Tetragonal Li2HfZn3 from first principles

Li2HfZn3 was derived from Mg2HfZn3 (P4/mmm) by replacing Mg by Li.

Method
Structure relaxed by r2SCAN in our DFT code. Relaxed separately: the hybrid HSE06 (our DFT code), PBEsol (our DFT code) and the machine-learned potential PET-OMAD-S.

Computing times, on virtual CPUs of a shared AMD EPYC server
Method | k-points | One run
r2SCAN (our DFT code) | 13×13×4 | 36 s on 1 CPU
PBEsol (our DFT code) | 13×13×4 | 44 s on 1 CPU
mBEEF (VASP) | 13×13×4 | not given
r2SCAN+SOC (our DFT code) | 13×13×4 | 65 s on 1 CPU
HSE06 (our DFT code) | 11×11×3 | 32 s on 4 CPUs
PET-OMAD-S | n/a | under 1 s on 1 CPU
One run is the wall time to compute the 6-atom cell from scratch, at fixed geometry with those k-points, plus any analysis of its bands, orbitals and charges, which differs between methods.

HSE06 tends to make a metal's bands too wide and its moments too large, so a GGA is often nearer to measurement. The density of states is a broadened average over interpolated bands, and can be 20% or more from the value at the Fermi level itself.

Structure
The crystal is tetragonal (P4/mmm). Its primitive cell in extended XYZ format, in Å:
6
Lattice="3.0441 0 0 0 3.0441 0 0 0 9.9757" pbc="T T T"
Li 0 0 3.427
Li 0 0 6.549
Zn 1.522 1.522 4.988
Zn 1.522 1.522 1.902
Zn 1.522 1.522 8.074
Hf 0 0 0

Stability
At 0 K, r2SCAN finds no imaginary vibration at the zone centre.

Properties
Property | Method and value
Formation energy (eV/atom) | r2SCAN gives −0.142, HSE06 gives −0.134, PBEsol gives −0.142, PET-OMAD-S gives −0.159
Volume per atom (Å³) | r2SCAN gives 15.41, HSE06 gives 15.93, PBEsol gives 15.07, PET-OMAD-S gives 15.00
Bulk modulus (GPa) | PBEsol gives 54, PET-OMAD-S gives 53
Density of states at E_F (states/eV per atom) | r2SCAN gives 0.48, HSE06 gives 0.39, PBEsol gives 0.50
Highest phonon at Γ (cm⁻¹) | r2SCAN gives 369, HSE06 gives 356, PBEsol gives 372, PET-OMAD-S gives 376

It has no band gap in r2SCAN, and the states at the Fermi level are mainly Hf d and Zn p. It has none in HSE06 either.